Relaxed structures: Ca2NiWO6

In Ca2NiWO6, one Ni atom in 4 was replaced by Mn or Pt. All runs used one cell of 40 atoms, in which the atoms and the lattice relaxed.

Mn substituting for Ni in Ca2NiWO6 (P21/c), 1 in 4, spin-polarized, relaxed in HSE06:
{"group": "P-1", "cell": {"a": 7.763, "b": 7.765, "c": 9.387, "alpha": 113.51, "beta": 113.33, "gamma": 91.81}, "sites": [["Ca", "2i", 0.1405, 0.587, 0.2468], ["Ca", "2i", 0.1551, 0.1075, 0.2506], ["Ca", "2i", 0.3393, 0.396, 0.7488], ["Ca", "2i", 0.3532, 0.9082, 0.7553], ["Mn", "1f", 0.5, 0, 0.5], ["Ni", "1g", 0, 0.5, 0.5], ["Ni", "2i", 0.25, 0.2515, 0.0006], ["O", "2i", 0.0137, 0.2314, 0.0525], ["O", "2i", 0.0262, 0.7408, 0.4534], ["O", "2i", 0.0884, 0.0625, 0.74], ["O", "2i", 0.1838, 0.4873, 0.9546], ["O", "2i", 0.1851, 0.6592, 0.7588], ["O", "2i", 0.2391, 0.4314, 0.4574], ["O", "2i", 0.2599, 0.0737, 0.5463], ["O", "2i", 0.3002, 0.835, 0.2343], ["O", "2i", 0.3163, 0.0105, 0.042], ["O", "2i", 0.4102, 0.4443, 0.261], ["O", "2i", 0.4797, 0.7607, 0.5567], ["O", "2i", 0.4903, 0.2699, 0.951], ["W", "1b", 0, 0, 0.5], ["W", "1h", 0.5, 0.5, 0.5], ["W", "2i", 0.2491, 0.7498, 0.9999]]}

Mn substituting for Ni in Ca2NiWO6 (P21/c), 1 in 4, spin-polarized, relaxed in PBEsol:
{"group": "P-1", "cell": {"a": 7.68, "b": 7.681, "c": 9.307, "alpha": 113.1, "beta": 113.33, "gamma": 91.86}, "sites": [["Ca", "2i", 0.083, 0.6405, 0.2442], ["Ca", "2i", 0.1045, 0.1625, 0.2515], ["Ca", "2i", 0.3939, 0.3448, 0.7519], ["Ca", "2i", 0.4087, 0.8544, 0.7559], ["Mn", "1f", 0.5, 0, 0.5], ["Ni", "1g", 0, 0.5, 0.5], ["Ni", "2i", 0.25, 0.2503, 0.0005], ["O", "2i", 0.0161, 0.3184, 0.0445], ["O", "2i", 0.0623, 0.0874, 0.7416], ["O", "2i", 0.0684, 0.2644, 0.5444], ["O", "2i", 0.1589, 0.6842, 0.7565], ["O", "2i", 0.2279, 0.0135, 0.0501], ["O", "2i", 0.2362, 0.5216, 0.4493], ["O", "2i", 0.268, 0.9789, 0.5506], ["O", "2i", 0.2724, 0.4848, 0.9501], ["O", "2i", 0.3363, 0.8028, 0.2395], ["O", "2i", 0.4304, 0.2315, 0.4548], ["O", "2i", 0.4394, 0.41, 0.2586], ["O", "2i", 0.4854, 0.1802, 0.9561], ["W", "1b", 0, 0, 0.5], ["W", "1h", 0.5, 0.5, 0.5], ["W", "2i", 0.2497, 0.7503, 0.0003]]}

Mn substituting for Ni in Ca2NiWO6 (P21/c), 1 in 4, spin-polarized, relaxed in r2SCAN:
{"group": "P-1", "cell": {"a": 7.749, "b": 7.751, "c": 9.36, "alpha": 113.48, "beta": 113.31, "gamma": 91.84}, "sites": [["Ca", "2i", 0.1406, 0.5858, 0.2465], ["Ca", "2i", 0.1553, 0.107, 0.2501], ["Ca", "2i", 0.3384, 0.3964, 0.7487], ["Ca", "2i", 0.3525, 0.9082, 0.7549], ["Mn", "1f", 0.5, 0, 0.5], ["Ni", "1g", 0, 0.5, 0.5], ["Ni", "2i", 0.25, 0.2514, 0.0006], ["O", "2i", 0.0146, 0.2299, 0.051], ["O", "2i", 0.0268, 0.7393, 0.4539], ["O", "2i", 0.0889, 0.0638, 0.7417], ["O", "2i", 0.1832, 0.6589, 0.7574], ["O", "2i", 0.1833, 0.4859, 0.9552], ["O", "2i", 0.2374, 0.4309, 0.4572], ["O", "2i", 0.2622, 0.0742, 0.5466], ["O", "2i", 0.3018, 0.8358, 0.2372], ["O", "2i", 0.3175, 0.0126, 0.043], ["O", "2i", 0.41, 0.4424, 0.259], ["O", "2i", 0.4789, 0.7624, 0.5557], ["O", "2i", 0.4886, 0.2705, 0.951], ["W", "1b", 0, 0, 0.5], ["W", "1h", 0.5, 0.5, 0.5], ["W", "2i", 0.2498, 0.7502, 0.0007]]}

Mn substituting for Ni in Ca2NiWO6 (P21/c), 1 in 4, spin-polarized, relaxed in r2SCAN+rVV10:
{"group": "P-1", "cell": {"a": 7.723, "b": 7.726, "c": 9.328, "alpha": 113.47, "beta": 113.3, "gamma": 91.85}, "sites": [["Ca", "2i", 0.1407, 0.5857, 0.2466], ["Ca", "2i", 0.1553, 0.107, 0.2501], ["Ca", "2i", 0.3383, 0.3966, 0.749], ["Ca", "2i", 0.3523, 0.9082, 0.7547], ["Mn", "1f", 0.5, 0, 0.5], ["Ni", "1g", 0, 0.5, 0.5], ["Ni", "2i", 0.25, 0.2513, 0.0006], ["O", "2i", 0.0148, 0.2291, 0.0505], ["O", "2i", 0.0275, 0.739, 0.4542], ["O", "2i", 0.0888, 0.0642, 0.7422], ["O", "2i", 0.1827, 0.659, 0.7571], ["O", "2i", 0.1828, 0.4855, 0.9552], ["O", "2i", 0.2368, 0.4304, 0.4571], ["O", "2i", 0.2628, 0.0749, 0.5469], ["O", "2i", 0.3019, 0.8358, 0.238], ["O", "2i", 0.3182, 0.0133, 0.0433], ["O", "2i", 0.41, 0.4421, 0.2585], ["O", "2i", 0.4784, 0.7629, 0.5557], ["O", "2i", 0.4882, 0.271, 0.951], ["W", "1b", 0, 0, 0.5], ["W", "1h", 0.5, 0.5, 0.5], ["W", "2i", 0.2498, 0.7504, 0.0009]]}

Pt substituting for Ni in Ca2NiWO6 (P21/c), 1 in 4, spin-polarized, relaxed in HSE06:
{"group": "P-1", "cell": {"a": 7.617, "b": 8.116, "c": 9.354, "alpha": 114.49, "beta": 113.31, "gamma": 91.63}, "sites": [["Ca", "2i", 0.0841, 0.6535, 0.2349], ["Ca", "2i", 0.0965, 0.1465, 0.2545], ["Ca", "2i", 0.3939, 0.8573, 0.7466], ["Ca", "2i", 0.4168, 0.362, 0.7535], ["Ni", "1g", 0, 0.5, 0.5], ["Ni", "2i", 0.255, 0.2374, 0.0047], ["O", "2i", 0.0347, 0.821, 0.0485], ["O", "2i", 0.0653, 0.793, 0.5432], ["O", "2i", 0.0671, 0.6018, 0.7573], ["O", "2i", 0.1589, 0.1694, 0.7419], ["O", "2i", 0.2196, 0.0175, 0.4506], ["O", "2i", 0.2216, 0.5347, 0.0338], ["O", "2i", 0.2735, 0.9586, 0.9554], ["O", "2i", 0.2788, 0.4614, 0.5445], ["O", "2i", 0.3613, 0.2911, 0.2628], ["O", "2i", 0.3863, 0.653, 0.4082], ["O", "2i", 0.4302, 0.8925, 0.2423], ["O", "2i", 0.4652, 0.6835, 0.9513], ["Pt", "1f", 0.5, 0, 0.5], ["W", "1b", 0, 0, 0.5], ["W", "1h", 0.5, 0.5, 0.5], ["W", "2i", 0.2462, 0.7462, 0.9937]]}

Pt substituting for Ni in Ca2NiWO6 (P21/c), 1 in 4, spin-polarized, relaxed in PBEsol:
{"group": "P-1", "cell": {"a": 7.658, "b": 7.861, "c": 9.287, "alpha": 114.0, "beta": 112.96, "gamma": 92.13}, "sites": [["Ca", "2i", 0.1429, 0.5877, 0.2468], ["Ca", "2i", 0.1573, 0.1075, 0.2464], ["Ca", "2i", 0.3371, 0.3966, 0.7491], ["Ca", "2i", 0.3513, 0.9153, 0.7614], ["Ni", "1g", 0, 0.5, 0.5], ["Ni", "2i", 0.2509, 0.2552, 0.0015], ["O", "2i", 0.0149, 0.2296, 0.049], ["O", "2i", 0.0253, 0.7422, 0.4524], ["O", "2i", 0.0876, 0.0647, 0.7434], ["O", "2i", 0.1815, 0.4899, 0.9564], ["O", "2i", 0.1887, 0.6586, 0.7568], ["O", "2i", 0.2326, 0.4252, 0.4534], ["O", "2i", 0.2694, 0.0761, 0.5494], ["O", "2i", 0.303, 0.8431, 0.2451], ["O", "2i", 0.3177, 0.0107, 0.0417], ["O", "2i", 0.4087, 0.4546, 0.2582], ["O", "2i", 0.4794, 0.7585, 0.5716], ["O", "2i", 0.4856, 0.2696, 0.9468], ["Pt", "1f", 0.5, 0, 0.5], ["W", "1b", 0, 0, 0.5], ["W", "1h", 0.5, 0.5, 0.5], ["W", "2i", 0.2486, 0.7492, 0.9974]]}

Pt substituting for Ni in Ca2NiWO6 (P21/c), 1 in 4, spin-polarized, relaxed in r2SCAN:
{"group": "P-1", "cell": {"a": 7.629, "b": 8.063, "c": 9.347, "alpha": 114.35, "beta": 113.34, "gamma": 91.74}, "sites": [["Ca", "2i", 0.0843, 0.6544, 0.2352], ["Ca", "2i", 0.0938, 0.1463, 0.2532], ["Ca", "2i", 0.393, 0.8538, 0.7465], ["Ca", "2i", 0.4157, 0.3621, 0.7536], ["Ni", "1g", 0, 0.5, 0.5], ["Ni", "2i", 0.2545, 0.2397, 0.0052], ["O", "2i", 0.0343, 0.8206, 0.0487], ["O", "2i", 0.0651, 0.7893, 0.5419], ["O", "2i", 0.0665, 0.6003, 0.7561], ["O", "2i", 0.1605, 0.1693, 0.7433], ["O", "2i", 0.2193, 0.0181, 0.4494], ["O", "2i", 0.2222, 0.5314, 0.0342], ["O", "2i", 0.2732, 0.961, 0.955], ["O", "2i", 0.2783, 0.4643, 0.546], ["O", "2i", 0.3587, 0.2901, 0.2616], ["O", "2i", 0.3878, 0.6556, 0.4076], ["O", "2i", 0.432, 0.8935, 0.2427], ["O", "2i", 0.4659, 0.6834, 0.9501], ["Pt", "1f", 0.5, 0, 0.5], ["W", "1b", 0, 0, 0.5], ["W", "1h", 0.5, 0.5, 0.5], ["W", "2i", 0.2469, 0.7462, 0.9939]]}

Pt substituting for Ni in Ca2NiWO6 (P21/c), 1 in 4, spin-polarized, relaxed in r2SCAN+rVV10:
{"group": "P-1", "cell": {"a": 7.614, "b": 8.011, "c": 9.32, "alpha": 114.29, "beta": 113.35, "gamma": 91.77}, "sites": [["Ca", "2i", 0.0846, 0.6547, 0.2353], ["Ca", "2i", 0.0929, 0.1459, 0.2526], ["Ca", "2i", 0.3924, 0.8523, 0.7461], ["Ca", "2i", 0.4148, 0.3618, 0.7536], ["Ni", "1g", 0, 0.5, 0.5], ["Ni", "2i", 0.2542, 0.2415, 0.0058], ["O", "2i", 0.0344, 0.8207, 0.049], ["O", "2i", 0.0649, 0.7876, 0.5411], ["O", "2i", 0.0663, 0.5997, 0.7559], ["O", "2i", 0.161, 0.169, 0.7437], ["O", "2i", 0.2194, 0.0184, 0.4491], ["O", "2i", 0.2226, 0.5298, 0.0345], ["O", "2i", 0.2734, 0.9618, 0.9549], ["O", "2i", 0.2783, 0.4654, 0.5467], ["O", "2i", 0.3577, 0.2898, 0.2613], ["O", "2i", 0.3882, 0.6569, 0.4076], ["O", "2i", 0.4326, 0.894, 0.2428], ["O", "2i", 0.4661, 0.6828, 0.9497], ["Pt", "1f", 0.5, 0, 0.5], ["W", "1b", 0, 0, 0.5], ["W", "1h", 0.5, 0.5, 0.5], ["W", "2i", 0.2473, 0.7463, 0.9942]]}
